Relaxed structures: Pt3Ni3Ge4

Hydrostatic pressure was applied to Pt3Ni3Ge4. The atoms and the lattice relaxed at each pressure.

Pt3Ni3Ge4 (Cm), relaxed in PBEsol (GPAW):
{"group": "Cm", "cell": {"a": 11.758, "b": 3.359, "c": 7.285, "beta": 90.77}, "sites": [["Ge", "2a", 0.0118, 0.5, 0.0206], ["Ge", "2a", 0.2446, 0, 0.7487], ["Ge", "2a", 0.2605, 0.5, 0.252], ["Ge", "2a", 0.4851, 0, 0.4873], ["Ni", "2a", 0.1601, 0, 0.0593], ["Ni", "2a", 0.3398, 0.5, 0.5541], ["Ni", "2a", 0.4679, 0.5, 0.2489], ["Pt", "2a", 0.0321, 0, 0.7498], ["Pt", "2a", 0.1578, 0, 0.4343], ["Pt", "2a", 0.3402, 0.5, 0.945]]}

Pt3Ni3Ge4 (Cm), at 2.5 GPa, relaxed in r2SCAN (VASP):
{"group": "Cm", "cell": {"a": 11.792, "b": 3.352, "c": 7.272, "beta": 90.74}, "sites": [["Ge", "2a", 0.0109, 0.5, 0.0205], ["Ge", "2a", 0.2442, 0, 0.7488], ["Ge", "2a", 0.2609, 0.5, 0.2523], ["Ge", "2a", 0.4858, 0, 0.4873], ["Ni", "2a", 0.1589, 0, 0.0594], ["Ni", "2a", 0.341, 0.5, 0.5536], ["Ni", "2a", 0.4677, 0.5, 0.2492], ["Pt", "2a", 0.0326, 0, 0.7502], ["Pt", "2a", 0.1583, 0, 0.4339], ["Pt", "2a", 0.3396, 0.5, 0.9448]]}

Pt3Ni3Ge4 (Cm), at 2.5 GPa, relaxed in PBEsol (GPAW):
{"group": "Cm", "cell": {"a": 11.722, "b": 3.323, "c": 7.281, "beta": 90.78}, "sites": [["Ge", "2a", 0.0122, 0.5, 0.0211], ["Ge", "2a", 0.2444, 0, 0.7484], ["Ge", "2a", 0.261, 0.5, 0.2518], ["Ge", "2a", 0.4846, 0, 0.487], ["Ni", "2a", 0.1607, 0, 0.0591], ["Ni", "2a", 0.3394, 0.5, 0.5538], ["Ni", "2a", 0.4676, 0.5, 0.2489], ["Pt", "2a", 0.0322, 0, 0.7498], ["Pt", "2a", 0.1575, 0, 0.4347], ["Pt", "2a", 0.3404, 0.5, 0.9454]]}

Pt3Ni3Ge4 (Cm), at 5 GPa, relaxed in r2SCAN (VASP):
{"group": "Cm", "cell": {"a": 11.754, "b": 3.318, "c": 7.266, "beta": 90.75}, "sites": [["Ge", "2a", 0.0114, 0.5, 0.0209], ["Ge", "2a", 0.2442, 0, 0.7484], ["Ge", "2a", 0.2612, 0.5, 0.252], ["Ge", "2a", 0.4853, 0, 0.4872], ["Ni", "2a", 0.1595, 0, 0.0592], ["Ni", "2a", 0.3405, 0.5, 0.5533], ["Ni", "2a", 0.4673, 0.5, 0.2492], ["Pt", "2a", 0.0329, 0, 0.7503], ["Pt", "2a", 0.1579, 0, 0.4342], ["Pt", "2a", 0.3399, 0.5, 0.9452]]}

Pt3Ni3Ge4 (Cm), at 5 GPa, relaxed in PBEsol (GPAW):
{"group": "Cm", "cell": {"a": 11.692, "b": 3.289, "c": 7.278, "beta": 90.81}, "sites": [["Ge", "2a", 0.0126, 0.5, 0.0216], ["Ge", "2a", 0.2442, 0, 0.748], ["Ge", "2a", 0.2615, 0.5, 0.2517], ["Ge", "2a", 0.4841, 0, 0.4868], ["Ni", "2a", 0.1612, 0, 0.0588], ["Ni", "2a", 0.3389, 0.5, 0.5535], ["Ni", "2a", 0.4673, 0.5, 0.2488], ["Pt", "2a", 0.0324, 0, 0.7498], ["Pt", "2a", 0.1571, 0, 0.4351], ["Pt", "2a", 0.3407, 0.5, 0.9459]]}

Pt3Ni3Ge4 (Cm), at 10 GPa, relaxed in r2SCAN (VASP):
{"group": "Cm", "cell": {"a": 11.69, "b": 3.258, "c": 7.256, "beta": 90.8}, "sites": [["Ge", "2a", 0.0122, 0.5, 0.0219], ["Ge", "2a", 0.2439, 0, 0.7477], ["Ge", "2a", 0.262, 0.5, 0.2517], ["Ge", "2a", 0.4842, 0, 0.4869], ["Ni", "2a", 0.1607, 0, 0.0588], ["Ni", "2a", 0.3395, 0.5, 0.5529], ["Ni", "2a", 0.4667, 0.5, 0.2491], ["Pt", "2a", 0.0331, 0, 0.7503], ["Pt", "2a", 0.1572, 0, 0.4348], ["Pt", "2a", 0.3405, 0.5, 0.946]]}

Pt3Ni3Ge4 (Cm), at 10 GPa, relaxed in PBEsol (GPAW):
{"group": "Cm", "cell": {"a": 11.638, "b": 3.23, "c": 7.265, "beta": 90.85}, "sites": [["Ge", "2a", 0.0134, 0.5, 0.0225], ["Ge", "2a", 0.2437, 0, 0.7475], ["Ge", "2a", 0.2623, 0.5, 0.2514], ["Ge", "2a", 0.4831, 0, 0.4865], ["Ni", "2a", 0.1622, 0, 0.0584], ["Ni", "2a", 0.3381, 0.5, 0.5532], ["Ni", "2a", 0.4668, 0.5, 0.2487], ["Pt", "2a", 0.0325, 0, 0.7498], ["Pt", "2a", 0.1565, 0, 0.4355], ["Pt", "2a", 0.3413, 0.5, 0.9465]]}
